Relaxed structures: TaW2Mo

In TaW2Mo, one Ta atom in 8 was replaced by Sc, Nb or Hf. All runs used one cell of 32 atoms, in which the atoms and the lattice relaxed.

TaW2Mo (P4/mmm), relaxed in r2SCAN:
{"group": "P4/mmm", "cell": {"a": 3.188, "c": 6.402}, "sites": [["Mo", "1b", 0, 0, 0.5], ["Ta", "1a", 0, 0, 0], ["W", "2h", 0.5, 0.5, 0.2559]]}

TaW2Mo (P4/mmm), relaxed in PBEsol:
{"group": "P4/mmm", "cell": {"a": 3.172, "c": 6.364}, "sites": [["Mo", "1b", 0, 0, 0.5], ["Ta", "1a", 0, 0, 0], ["W", "2h", 0.5, 0.5, 0.2556]]}

TaW2Mo (P4/mmm), relaxed in HSE06:
{"group": "P4/mmm", "cell": {"a": 3.181, "c": 6.395}, "sites": [["Mo", "1b", 0, 0, 0.5], ["Ta", "1a", 0, 0, 0], ["W", "2h", 0.5, 0.5, 0.2571]]}

TaW2Mo (P4/mmm), relaxed in HSE12s:
{"group": "P4/mmm", "cell": {"a": 3.177, "c": 6.391}, "sites": [["Mo", "1b", 0, 0, 0.5], ["Ta", "1a", 0, 0, 0], ["W", "2h", 0.5, 0.5, 0.2576]]}

Sc substituting for Ta in TaW2Mo (P4/mmm), 1 in 8, relaxed in r2SCAN:
{"group": "I4/mmm", "cell": {"a": 9.022, "c": 12.828}, "sites": [["Mo", "4d", 0, 0.5, 0.25], ["Mo", "4e", 0, 0, 0.2497], ["Mo", "8f", 0.25, 0.25, 0.25], ["Sc", "2a", 0, 0, 0], ["Ta", "2b", 0, 0, 0.5], ["Ta", "4c", 0, 0.5, 0], ["Ta", "8h", 0.2488, 0.2488, 0], ["W", "16n", 0, 0.2491, 0.3726], ["W", "16n", 0, 0.2525, 0.1298]]}

Sc substituting for Ta in TaW2Mo (P4/mmm), 1 in 8, relaxed in PBEsol:
{"group": "I4/mmm", "cell": {"a": 8.973, "c": 12.748}, "sites": [["Mo", "4d", 0, 0.5, 0.25], ["Mo", "4e", 0, 0, 0.2497], ["Mo", "8f", 0.25, 0.25, 0.25], ["Sc", "2a", 0, 0, 0], ["Ta", "2b", 0, 0, 0.5], ["Ta", "4c", 0, 0.5, 0], ["Ta", "8h", 0.2489, 0.2489, 0], ["W", "16n", 0, 0.2492, 0.3728], ["W", "16n", 0, 0.2522, 0.1294]]}

Sc substituting for Ta in TaW2Mo (P4/mmm), 1 in 8, relaxed in HSE06:
{"group": "I4/mmm", "cell": {"a": 8.995, "c": 12.823}, "sites": [["Mo", "4d", 0, 0.5, 0.25], ["Mo", "4e", 0, 0, 0.2496], ["Mo", "8f", 0.25, 0.25, 0.25], ["Sc", "2a", 0, 0, 0], ["Ta", "2b", 0, 0, 0.5], ["Ta", "4c", 0, 0.5, 0], ["Ta", "8h", 0.2486, 0.2486, 0], ["W", "16n", 0, 0.249, 0.3721], ["W", "16n", 0, 0.2526, 0.1305]]}

Nb substituting for Ta in TaW2Mo (P4/mmm), 1 in 8, relaxed in r2SCAN:
{"group": "I4/mmm", "cell": {"a": 9.019, "c": 12.802}, "sites": [["Mo", "4d", 0, 0.5, 0.25], ["Mo", "4e", 0, 0, 0.2502], ["Mo", "8f", 0.25, 0.25, 0.25], ["Nb", "2a", 0, 0, 0], ["Ta", "2b", 0, 0, 0.5], ["Ta", "4c", 0, 0.5, 0], ["Ta", "8h", 0.2496, 0.2496, 0.5], ["W", "16n", 0, 0.2498, 0.1279], ["W", "16n", 0, 0.25, 0.372]]}

Nb substituting for Ta in TaW2Mo (P4/mmm), 1 in 8, relaxed in PBEsol:
{"group": "I4/mmm", "cell": {"a": 8.971, "c": 12.728}, "sites": [["Mo", "4d", 0, 0.5, 0.25], ["Mo", "4e", 0, 0, 0.2501], ["Mo", "8f", 0.25, 0.25, 0.25], ["Nb", "2a", 0, 0, 0], ["Ta", "2b", 0, 0, 0.5], ["Ta", "4c", 0, 0.5, 0], ["Ta", "8h", 0.2497, 0.2497, 0.5], ["W", "16n", 0, 0.2498, 0.1277], ["W", "16n", 0, 0.2501, 0.3721]]}

Nb substituting for Ta in TaW2Mo (P4/mmm), 1 in 8, relaxed in HSE06:
{"group": "I4/mmm", "cell": {"a": 8.997, "c": 12.785}, "sites": [["Mo", "4d", 0, 0.5, 0.25], ["Mo", "4e", 0, 0, 0.2502], ["Mo", "8f", 0.25, 0.25, 0.25], ["Nb", "2a", 0, 0, 0], ["Ta", "2b", 0, 0, 0.5], ["Ta", "4c", 0, 0.5, 0], ["Ta", "8h", 0.2496, 0.2496, 0.5], ["W", "16n", 0, 0.2496, 0.1284], ["W", "16n", 0, 0.2501, 0.3714]]}

Hf substituting for Ta in TaW2Mo (P4/mmm), 1 in 8, relaxed in r2SCAN:
{"group": "I4/mmm", "cell": {"a": 9.03, "c": 12.827}, "sites": [["Hf", "2a", 0, 0, 0], ["Mo", "4d", 0, 0.5, 0.25], ["Mo", "4e", 0, 0, 0.2503], ["Mo", "8f", 0.25, 0.25, 0.25], ["Ta", "2b", 0, 0, 0.5], ["Ta", "4c", 0, 0.5, 0], ["Ta", "8h", 0.2498, 0.2498, 0], ["W", "16n", 0, 0.2494, 0.3724], ["W", "16n", 0, 0.2523, 0.1293]]}

Hf substituting for Ta in TaW2Mo (P4/mmm), 1 in 8, relaxed in PBEsol:
{"group": "I4/mmm", "cell": {"a": 8.983, "c": 12.749}, "sites": [["Hf", "2a", 0, 0, 0], ["Mo", "4d", 0, 0.5, 0.25], ["Mo", "4e", 0, 0, 0.2503], ["Mo", "8f", 0.25, 0.25, 0.25], ["Ta", "2b", 0, 0, 0.5], ["Ta", "4c", 0, 0.5, 0], ["Ta", "8h", 0.2498, 0.2498, 0], ["W", "16n", 0, 0.2494, 0.3726], ["W", "16n", 0, 0.2521, 0.1291]]}

Hf substituting for Ta in TaW2Mo (P4/mmm), 1 in 8, relaxed in HSE06:
{"group": "I4/mmm", "cell": {"a": 9.005, "c": 12.822}, "sites": [["Hf", "2a", 0, 0, 0], ["Mo", "4d", 0, 0.5, 0.25], ["Mo", "4e", 0, 0, 0.2503], ["Mo", "8f", 0.25, 0.25, 0.25], ["Ta", "2b", 0, 0, 0.5], ["Ta", "4c", 0, 0.5, 0], ["Ta", "8h", 0.2497, 0.2497, 0], ["W", "16n", 0, 0.2493, 0.3719], ["W", "16n", 0, 0.2524, 0.13]]}

Hf substituting for Ta in TaW2Mo (P4/mmm), 1 in 8, relaxed in HSE12s:
{"group": "I4/mmm", "cell": {"a": 8.994, "c": 12.814}, "sites": [["Hf", "2a", 0, 0, 0], ["Mo", "4d", 0, 0.5, 0.25], ["Mo", "4e", 0, 0, 0.2503], ["Mo", "8f", 0.25, 0.25, 0.25], ["Ta", "2b", 0, 0, 0.5], ["Ta", "4c", 0, 0.5, 0], ["Ta", "8h", 0.2497, 0.2497, 0], ["W", "16n", 0, 0.2493, 0.3716], ["W", "16n", 0, 0.2525, 0.1303]]}
